Ge3SSe2 (C2/c)

Ge3SSe2 was built from Pb3SSe2 (C2/c) by replacing Pb by Ge.

Structure relaxed by PBEsol in our DFT code. Relaxed separately: the machine-learned potential PET-OMAD-S and r2SCAN (our DFT code).

Computing times, on virtual CPUs of a shared AMD EPYC server
Method | k-points | One run
PBEsol (our DFT code) | 5×5×5 | 75 s on 1 CPU
r2SCAN (our DFT code) | 5×5×5 | 1.9 min on 1 CPU
HSE06 (VASP) | 3×3×3 | not given
PET-OMAD-S | n/a | under 1 s on 1 CPU
One run is the wall time to compute the 12-atom cell from scratch, at fixed geometry with those k-points, plus any analysis of its bands, orbitals and charges, which differs between methods. Semilocal runs correct the energies, forces and stresses of HSE06 (VASP) for a coarse k-mesh, and a single run's time leaves them out.

A machine-learned potential finds that this structure, once disturbed, distorts and gains at least 28 meV per atom. The formation energy's elemental references include the S8 molecule.

The crystal is monoclinic (C2/c). Its primitive cell in POSCAR format:
Ge3SSe2
1.0
3.3594 -5.8258 -0.0001
3.3594 5.8258 -0.0001
-2.2408 0 6.3366
S Se Ge
2 4 6
Direct
0.0855 0.9145 0.75
0.9145 0.0855 0.25
0.7472 0.2528 0.75
0.2528 0.7472 0.25
0.4169 0.5831 0.75
0.5831 0.4169 0.25
0 0.5 0.5
0.5 0 0
0.1599 0.3202 0.0017
0.8401 0.6798 0.9983
0.6798 0.8401 0.4983
0.3202 0.1599 0.5017

Ge has 2 S at 2.68 to 2.73 and 4 Se at 2.74 to 2.81 Å.

The polar vibrations of monochalcogenides of Ge, Sn or Pb are sensitive to the pseudopotential, the basis and, with a narrow gap or none, the k-mesh. Under one functional, two programs can differ on them by tens of cm⁻¹, and even on whether the cell is stable, so a difference between methods needn't come from the functional. At 0 K, PBEsol finds it unstable, with imaginary vibration at the zone centre (down to 89i cm⁻¹).

Property | PBEsol | PET-OMAD-S | r2SCAN
Formation energy (eV/atom) | −0.249 | −0.248 | −0.136
Volume per atom (Å³) | 20.67 | 20.68 | 21.36
Bulk modulus (GPa) | 68 | n/a | n/a
Shear modulus (GPa) | 49 | n/a | n/a
Debye temperature from elasticity (K) | 361 | n/a | n/a
Highest TO phonon at Γ (cm⁻¹) | 190 | 180 | n/a

It has no band gap in PBEsol. It has none in HSE06 either.